Crystal record: Sn2Ge2SeSTe2 (P4mm)

This crystal was modelled from SnGeSeTe (Pm; itself made from GeTe by substitution) by making a 1 + 1 superlattice of Se and S (001) planes (on the ordered crystal's own axes).

How was it computed?
We optimised the atoms and lattice with plane-wave PBEsol in GPAW, keeping the symmetry. We then ran the hybrid PBE0@PBE (GPAW) on the result.

Computing times, on virtual CPUs of a shared server
Method | k-points | One run
PBEsol (GPAW) | 7×7×2 | 3.2 min on 2 CPUs
r2SCAN (VASP) | 7×7×2 | not given
PBE0@PBE (GPAW) | 4×4×1 | 74 s on 2 CPUs
One run is the wall time to compute the 8-atom cell from scratch, at fixed geometry with those k-points, plus any analysis of its bands, orbitals and charges, which differs between methods.

A machine-learned potential finds that this structure, once disturbed, distorts and gains at least 6 meV per atom. The PBE0@PBE k-mesh misses a band edge, which was reached by a step of 0.30 eV along the PBEsol bands. Spin-orbit coupling is left out of the properties listed below, though the crystal holds Te. The formation energy's elemental references include the S8 molecule.

Where are the atoms?
{"space_group": "P4mm (No. 99)", "abc_angstrom": [4.146, 4.146, 12.278], "angles": [90, 90, 90], "sites": [["Ge", "1b", 0.5, 0.5, 0.024], ["Ge", "1b", 0.5, 0.5, 0.5187], ["S", "1b", 0.5, 0.5, 0.2228], ["Se", "1b", 0.5, 0.5, 0.7294], ["Sn", "1a", 0, 0, 0.2415], ["Sn", "1a", 0, 0, 0.744], ["Te", "1a", 0, 0, 0.4884], ["Te", "1a", 0, 0, 0.9893]]}

What is known of its stability?
At 0 K, the machine-learned potential PET-OMat-S finds it unstable, with imaginary vibration at the zone centre (down to 64i cm⁻¹).

What does the calculation predict?
Property | Method and value
Band gap (eV) | PBE0@PBE gives 0.60
Formation energy (eV/atom) | PBEsol gives −0.244
Volume per atom (Å³) | PBEsol gives 26.39

Local-orbital PBEsol in the program PySCF disagrees on the band gap, giving 0.04 eV. All-electron PBEsol in the program FLEUR disagrees on the band gap, giving 0.05 eV.